Relaxed structures: FeCo4Pt5

In FeCo4Pt5, a fraction x of the Pt atoms was replaced by Pd. Every composition used one cell of 10 atoms with 5 of these sites, and the atoms and the lattice relaxed.

FeCo4Pt5 (Pmmm), spin-polarized, relaxed in PBEsol (VASP):
{"group": "Pmmm", "cell": {"a": 2.66, "b": 3.672, "c": 13.321}, "sites": [["Co", "2q", 0, 0, 0.2026], ["Co", "2q", 0, 0, 0.4012], ["Fe", "1a", 0, 0, 0], ["Pt", "1h", 0.5, 0.5, 0.5], ["Pt", "2t", 0.5, 0.5, 0.1014], ["Pt", "2t", 0.5, 0.5, 0.3006]]}
